Relaxed structures: LaMo5

In LaMo5, every La atom was replaced by Zr, Er, Lu or Hf. Each began in the structure of LaMo5, and the atoms and the lattice relaxed within its symmetry.

LaMo5 (P4/mmm), relaxed in optB88-vdW (VASP):
{"group": "P4/mmm", "cell": {"a": 3.194, "c": 10.759}, "sites": [["La", "1a", 0, 0, 0], ["Mo", "1d", 0.5, 0.5, 0.5], ["Mo", "2g", 0, 0, 0.3521], ["Mo", "2h", 0.5, 0.5, 0.2173]]}

LaMo5 (P4/mmm), relaxed in BEEF-vdW (VASP):
{"group": "P4/mmm", "cell": {"a": 3.202, "c": 10.79}, "sites": [["La", "1a", 0, 0, 0], ["Mo", "1d", 0.5, 0.5, 0.5], ["Mo", "2g", 0, 0, 0.3524], ["Mo", "2h", 0.5, 0.5, 0.2172]]}

LaMo5 (P4/mmm), relaxed in r2SCAN (our DFT code):
{"group": "P4/mmm", "cell": {"a": 3.18, "c": 10.781}, "sites": [["La", "1a", 0, 0, 0], ["Mo", "1d", 0.5, 0.5, 0.5], ["Mo", "2g", 0, 0, 0.3529], ["Mo", "2h", 0.5, 0.5, 0.2192]]}

LaMo5 (P4/mmm), relaxed in HSE06 (our DFT code):
{"group": "P4/mmm", "cell": {"a": 3.168, "c": 10.704}, "sites": [["La", "1a", 0, 0, 0], ["Mo", "1d", 0.5, 0.5, 0.5], ["Mo", "2g", 0, 0, 0.3527], ["Mo", "2h", 0.5, 0.5, 0.219]]}

LaMo5 (P4/mmm), relaxed in rev-vdW-DF2 (CP2K):
{"group": "P4/mmm", "cell": {"a": 3.188, "c": 10.753}, "sites": [["La", "1a", 0, 0, 0], ["Mo", "1d", 0.5, 0.5, 0.5], ["Mo", "2g", 0, 0, 0.3526], ["Mo", "2h", 0.5, 0.5, 0.2189]]}

ZrMo5 (P4/mmm), relaxed in r2SCAN (our DFT code):
{"group": "P4/mmm", "cell": {"a": 3.188, "c": 9.778}, "sites": [["Mo", "1d", 0.5, 0.5, 0.5], ["Mo", "2g", 0, 0, 0.3382], ["Mo", "2h", 0.5, 0.5, 0.1838], ["Zr", "1a", 0, 0, 0]]}

ErMo5 (P4/mmm), spin-polarized, relaxed in r2SCAN (our DFT code):
{"group": "P4/mmm", "cell": {"a": 3.179, "c": 10.13}, "sites": [["Er", "1a", 0, 0, 0], ["Mo", "1d", 0.5, 0.5, 0.5], ["Mo", "2g", 0, 0, 0.343], ["Mo", "2h", 0.5, 0.5, 0.1979]]}

HfMo5 (P4/mmm), relaxed in optB88-vdW (VASP):
{"group": "P4/mmm", "cell": {"a": 3.19, "c": 9.748}, "sites": [["Hf", "1a", 0, 0, 0], ["Mo", "1d", 0.5, 0.5, 0.5], ["Mo", "2g", 0, 0, 0.3372], ["Mo", "2h", 0.5, 0.5, 0.181]]}

HfMo5 (P4/mmm), relaxed in BEEF-vdW (VASP):
{"group": "P4/mmm", "cell": {"a": 3.199, "c": 9.779}, "sites": [["Hf", "1a", 0, 0, 0], ["Mo", "1d", 0.5, 0.5, 0.5], ["Mo", "2g", 0, 0, 0.3374], ["Mo", "2h", 0.5, 0.5, 0.1814]]}

HfMo5 (P4/mmm), relaxed in rev-vdW-DF2 (CP2K):
{"group": "P4/mmm", "cell": {"a": 3.18, "c": 9.705}, "sites": [["Hf", "1a", 0, 0, 0], ["Mo", "1d", 0.5, 0.5, 0.5], ["Mo", "2g", 0, 0, 0.3372], ["Mo", "2h", 0.5, 0.5, 0.1807]]}

LuMo5 (P4/mmm), held on the lattice of LaMo5, relaxed in PBEsol (our DFT code):
{"group": "P4/mmm", "cell": {"a": 3.156, "c": 10.603}, "sites": [["Lu", "1a", 0, 0, 0], ["Mo", "1d", 0.5, 0.5, 0.5], ["Mo", "2g", 0, 0, 0.3466], ["Mo", "2h", 0.5, 0.5, 0.204]]}

LuMo5 (P4/mmm), held on the lattice of LaMo5, relaxed in r2SCAN (our DFT code):
{"group": "P4/mmm", "cell": {"a": 3.18, "c": 10.781}, "sites": [["Lu", "1a", 0, 0, 0], ["Mo", "1d", 0.5, 0.5, 0.5], ["Mo", "2g", 0, 0, 0.3476], ["Mo", "2h", 0.5, 0.5, 0.2066]]}
